Relaxed structures: In2Al3PAs4

Hydrostatic pressure was applied to In2Al3PAs4. The atoms and the lattice relaxed at each pressure.

In2Al3PAs4 (I-4m2), relaxed in PBEsol+D3(BJ) (VASP):
{"group": "I-4m2", "cell": {"a": 4.064, "c": 28.633}, "sites": [["Al", "2a", 0, 0, 0], ["Al", "4e", 0, 0, 0.2057], ["As", "4f", 0, 0.5, 0.0473], ["As", "4f", 0, 0.5, 0.6587], ["In", "4e", 0, 0, 0.397], ["P", "2c", 0, 0.5, 0.25]]}

In2Al3PAs4 (I-4m2), relaxed in r2SCAN+D3(BJ) (our DFT code):
{"group": "I-4m2", "cell": {"a": 4.083, "c": 28.9}, "sites": [["Al", "2a", 0, 0, 0], ["Al", "4e", 0, 0, 0.2055], ["As", "4f", 0, 0.5, 0.0471], ["As", "4f", 0, 0.5, 0.6586], ["In", "4e", 0, 0, 0.3971], ["P", "2c", 0, 0.5, 0.25]]}

In2Al3PAs4 (I-4m2), at 2 GPa, relaxed in r2SCAN (our DFT code):
{"group": "I-4m2", "cell": {"a": 4.066, "c": 28.771}, "sites": [["Al", "2a", 0, 0, 0], ["Al", "4e", 0, 0, 0.2055], ["As", "4f", 0, 0.5, 0.047], ["As", "4f", 0, 0.5, 0.6586], ["In", "4e", 0, 0, 0.3971], ["P", "2c", 0, 0.5, 0.25]]}

In2Al3PAs4 (I-4m2), at 2 GPa, relaxed in PBEsol (our DFT code):
{"group": "I-4m2", "cell": {"a": 4.061, "c": 28.619}, "sites": [["Al", "2a", 0, 0, 0], ["Al", "4e", 0, 0, 0.2056], ["As", "4f", 0, 0.5, 0.0472], ["As", "4f", 0, 0.5, 0.6586], ["In", "4e", 0, 0, 0.397], ["P", "2c", 0, 0.5, 0.25]]}

In2Al3PAs4 (I-4m2), at 2 GPa, relaxed in PBEsol+D3(BJ) (VASP):
{"group": "I-4m2", "cell": {"a": 4.031, "c": 28.358}, "sites": [["Al", "2a", 0, 0, 0], ["Al", "4e", 0, 0, 0.2058], ["As", "4f", 0, 0.5, 0.0472], ["As", "4f", 0, 0.5, 0.6588], ["In", "4e", 0, 0, 0.3969], ["P", "2c", 0, 0.5, 0.25]]}

In2Al3PAs4 (I-4m2), at 4 GPa, relaxed in r2SCAN (our DFT code):
{"group": "I-4m2", "cell": {"a": 4.034, "c": 28.527}, "sites": [["Al", "2a", 0, 0, 0], ["Al", "4e", 0, 0, 0.2056], ["As", "4f", 0, 0.5, 0.047], ["As", "4f", 0, 0.5, 0.6587], ["In", "4e", 0, 0, 0.3971], ["P", "2c", 0, 0.5, 0.25]]}

In2Al3PAs4 (I-4m2), at 4 GPa, relaxed in PBEsol (our DFT code):
{"group": "I-4m2", "cell": {"a": 4.03, "c": 28.357}, "sites": [["Al", "2a", 0, 0, 0], ["Al", "4e", 0, 0, 0.2057], ["As", "4f", 0, 0.5, 0.0471], ["As", "4f", 0, 0.5, 0.6587], ["In", "4e", 0, 0, 0.397], ["P", "2c", 0, 0.5, 0.25]]}

In2Al3PAs4 (I-4m2), at 4 GPa, relaxed in PBEsol+D3(BJ) (VASP):
{"group": "I-4m2", "cell": {"a": 4.002, "c": 28.107}, "sites": [["Al", "2a", 0, 0, 0], ["Al", "4e", 0, 0, 0.2059], ["As", "4f", 0, 0.5, 0.0472], ["As", "4f", 0, 0.5, 0.6589], ["In", "4e", 0, 0, 0.3969], ["P", "2c", 0, 0.5, 0.25]]}

In2Al3PAs4 (I-4m2), at 6 GPa, relaxed in r2SCAN (our DFT code):
{"group": "I-4m2", "cell": {"a": 4.006, "c": 28.304}, "sites": [["Al", "2a", 0, 0, 0], ["Al", "4e", 0, 0, 0.2056], ["As", "4f", 0, 0.5, 0.047], ["As", "4f", 0, 0.5, 0.6588], ["In", "4e", 0, 0, 0.3971], ["P", "2c", 0, 0.5, 0.25]]}

In2Al3PAs4 (I-4m2), at 6 GPa, relaxed in PBEsol (our DFT code):
{"group": "I-4m2", "cell": {"a": 4.002, "c": 28.116}, "sites": [["Al", "2a", 0, 0, 0], ["Al", "4e", 0, 0, 0.2058], ["As", "4f", 0, 0.5, 0.0471], ["As", "4f", 0, 0.5, 0.6588], ["In", "4e", 0, 0, 0.397], ["P", "2c", 0, 0.5, 0.25]]}

In2Al3PAs4 (I-4m2), at 6 GPa, relaxed in PBEsol+D3(BJ) (VASP):
{"group": "I-4m2", "cell": {"a": 3.976, "c": 27.873}, "sites": [["Al", "2a", 0, 0, 0], ["Al", "4e", 0, 0, 0.206], ["As", "4f", 0, 0.5, 0.0471], ["As", "4f", 0, 0.5, 0.659], ["In", "4e", 0, 0, 0.3969], ["P", "2c", 0, 0.5, 0.25]]}

In2Al3PAs4 (I-4m2), at 8 GPa, relaxed in r2SCAN (our DFT code):
{"group": "I-4m2", "cell": {"a": 3.981, "c": 28.096}, "sites": [["Al", "2a", 0, 0, 0], ["Al", "4e", 0, 0, 0.2057], ["As", "4f", 0, 0.5, 0.0469], ["As", "4f", 0, 0.5, 0.6589], ["In", "4e", 0, 0, 0.397], ["P", "2c", 0, 0.5, 0.25]]}

In2Al3PAs4 (I-4m2), at 8 GPa, relaxed in PBEsol (our DFT code):
{"group": "I-4m2", "cell": {"a": 3.977, "c": 27.89}, "sites": [["Al", "2a", 0, 0, 0], ["Al", "4e", 0, 0, 0.2058], ["As", "4f", 0, 0.5, 0.047], ["As", "4f", 0, 0.5, 0.6589], ["In", "4e", 0, 0, 0.3969], ["P", "2c", 0, 0.5, 0.25]]}

In2Al3PAs4 (I-4m2), at 8 GPa, relaxed in PBEsol+D3(BJ) (VASP):
{"group": "I-4m2", "cell": {"a": 3.953, "c": 27.649}, "sites": [["Al", "2a", 0, 0, 0], ["Al", "4e", 0, 0, 0.206], ["As", "4f", 0, 0.5, 0.0471], ["As", "4f", 0, 0.5, 0.6591], ["In", "4e", 0, 0, 0.3968], ["P", "2c", 0, 0.5, 0.25]]}

In2Al3PAs4 (I-4m2), at 8 GPa, relaxed in r2SCAN+D3(BJ) (our DFT code):
{"group": "I-4m2", "cell": {"a": 3.967, "c": 27.977}, "sites": [["Al", "2a", 0, 0, 0], ["Al", "4e", 0, 0, 0.2057], ["As", "4f", 0, 0.5, 0.0469], ["As", "4f", 0, 0.5, 0.6589], ["In", "4e", 0, 0, 0.397], ["P", "2c", 0, 0.5, 0.25]]}
